Computed properties of CaPtN (P42/mmc)

CaPtN was modelled from CaNiN (P42/mmc) by replacing Ni by Pt.

r2SCAN: meta-GGA DFT (our DFT code), gave the structure
HSE06: hybrid DFT (our DFT code), relaxed for itself

Computing times, on virtual CPUs of a shared Intel Xeon server
Method | k-points | One run
r2SCAN (our DFT code) | 11×11×6 | 69 s on 1 CPU
r2SCAN-L (VASP) | 11×11×6 | not given
r2SCAN+rVV10 (our DFT code) | 11×11×6 | 45 s on 1 CPU
HSE06 (our DFT code) | 9×9×5 | 67 s on 4 CPUs
One run is the wall time to compute the 6-atom cell from scratch, at fixed geometry with those k-points, plus any analysis of its bands, orbitals and charges, which differs between methods.

The plasma energy is the unscreened one, from the bands' slopes on the Fermi surface, which was sampled on a fine grid of its own, and not on the k-mesh. It is not the plasmon's energy, which is shifted by transitions between bands. Among metals that have been measured, Drude fits to optical data mostly come within 10% of such values for simple and noble metals. They are up to about 40% lower for transition metals and their compounds, and lower still for strongly correlated ones. The mean over directions is a root mean square, and can be far from the value in any one direction: here the values in the basal plane and along c differ by a factor of up to 6.2. In so anisotropic a metal, the value for the direction that conducts least is rough, and can be off twofold or more. Spin-orbit coupling can matter with Pt: in tests on metals with 5d elements, it lowered the plasma energy by 5% typically and 17% at most. The resistivity is only the part that phonons cause in a perfect, ordered crystal, by the Boltzmann equation with harmonic phonons and no thermal expansion. In tests, half of 74 compounds measured 1.1 to 2 times r2SCAN's value, or 1.2 to 2.1 times PBEsol's, in part from their defects. A quarter measured more, carbides often several times as much, and a few about a third less than was computed. Spin-orbit coupling is left out, and can matter with Pt: in tests with Ta, W, Re, Ir and Pt, leaving it out put the resistivity 4 to 36% low. The mean over directions is the inverse of the mean conductivity, and is near a polycrystal's value. HSE06 tends to make a metal's bands too wide and its moments too large, so a GGA is often nearer to measurement.

Method | Formation energy (eV/atom) | Volume per atom (Å³) | Resistivity from phonons at 300 K (mean over directions), in μΩ cm | Drude plasma energy (mean over directions), in eV
r2SCAN | −0.837 | 16.83 | 4.95 | 4.94
HSE06 | −0.686 | 16.90 | n/a | n/a

It has no band gap in r2SCAN, and the states at the Fermi level are mainly N p and Pt d. It has none in HSE06 either.

At 0 K, r2SCAN finds no imaginary vibration in a supercell of 192 atoms.

The crystal is tetragonal (P42/mmc). Its primitive cell in POSCAR format:
CaPtN
1.0
3.7812 0 0
0 3.7812 0
0 0 7.0616
N Ca Pt
2 2 2
Direct
0 0.5 0
0.5 0 0.5
0 0 0.25
0 0 0.75
0.5 0.5 0
0.5 0.5 0.5